Relaxed structures: WPt

Biaxial strain was applied to WPt in the (100) plane. Positive strain is tensile. Indices refer to the conventional cell of the ordered crystal (Pmma). On the hexagonal axes of the simpler crystal in which W and Pt aren't told apart, (100) is of the type {0001}. The atoms and the rest of the lattice relaxed, so that the only stress is the imposed one.

WPt (Pmma), -1% biaxial strain in the (100) plane, relaxed in r2SCAN (VASP):
{"group": "Pmma", "cell": {"a": 4.517, "b": 2.714, "c": 4.924}, "sites": [["Pt", "2f", 0.25, 0.5, 0.6618], ["W", "2e", 0.25, 0, 0.1626]]}

WPt (Pmma), -1% biaxial strain in the (100) plane, relaxed in PBE (GPAW):
{"group": "Pmma", "cell": {"a": 4.539, "b": 2.733, "c": 4.933}, "sites": [["Pt", "2f", 0.25, 0.5, 0.6628], ["W", "2e", 0.25, 0, 0.1635]]}

WPt (Pmma), -1% biaxial strain in the (100) plane, relaxed in LDA (VASP):
{"group": "Pmma", "cell": {"a": 4.474, "b": 2.689, "c": 4.861}, "sites": [["Pt", "2f", 0.25, 0.5, 0.6627], ["W", "2e", 0.25, 0, 0.1636]]}

WPt (Pmma), -2% biaxial strain in the (100) plane, relaxed in r2SCAN (VASP):
{"group": "Pmma", "cell": {"a": 4.543, "b": 2.687, "c": 4.875}, "sites": [["Pt", "2f", 0.25, 0.5, 0.6613], ["W", "2e", 0.25, 0, 0.163]]}

WPt (Pmma), -2% biaxial strain in the (100) plane, relaxed in PBE (GPAW):
{"group": "Pmma", "cell": {"a": 4.565, "b": 2.705, "c": 4.883}, "sites": [["Pt", "2f", 0.25, 0.5, 0.6623], ["W", "2e", 0.25, 0, 0.1638]]}

WPt (Pmma), -2% biaxial strain in the (100) plane, relaxed in LDA (VASP):
{"group": "Pmma", "cell": {"a": 4.501, "b": 2.662, "c": 4.812}, "sites": [["Pt", "2f", 0.25, 0.5, 0.6624], ["W", "2e", 0.25, 0, 0.164]]}

WPt (Pmma), -3% biaxial strain in the (100) plane, relaxed in r2SCAN (VASP):
{"group": "Pmma", "cell": {"a": 4.57, "b": 2.659, "c": 4.825}, "sites": [["Pt", "2f", 0.25, 0.5, 0.661], ["W", "2e", 0.25, 0, 0.1633]]}

WPt (Pmma), -3% biaxial strain in the (100) plane, relaxed in PBE (GPAW):
{"group": "Pmma", "cell": {"a": 4.592, "b": 2.678, "c": 4.833}, "sites": [["Pt", "2f", 0.25, 0.5, 0.6621], ["W", "2e", 0.25, 0, 0.1641]]}

WPt (Pmma), -3% biaxial strain in the (100) plane, relaxed in LDA (VASP):
{"group": "Pmma", "cell": {"a": 4.53, "b": 2.635, "c": 4.763}, "sites": [["Pt", "2f", 0.25, 0.5, 0.6624], ["W", "2e", 0.25, 0, 0.1644]]}

WPt (Pmma), -3% biaxial strain in the (100) plane, other dimensions held, relaxed in r2SCAN (VASP):
{"group": "Pmma", "cell": {"a": 4.491, "b": 2.659, "c": 4.825}, "sites": [["Pt", "2f", 0.25, 0.5, 0.6612], ["W", "2e", 0.25, 0, 0.1631]]}

WPt (Pmma), -3% biaxial strain in the (100) plane, other dimensions held, relaxed in PBE (GPAW):
{"group": "Pmma", "cell": {"a": 4.513, "b": 2.678, "c": 4.833}, "sites": [["Pt", "2f", 0.25, 0.5, 0.6622], ["W", "2e", 0.25, 0, 0.1639]]}

WPt (Pmma), -3% biaxial strain in the (100) plane, other dimensions held, relaxed in LDA (VASP):
{"group": "Pmma", "cell": {"a": 4.447, "b": 2.635, "c": 4.763}, "sites": [["Pt", "2f", 0.25, 0.5, 0.6623], ["W", "2e", 0.25, 0, 0.164]]}
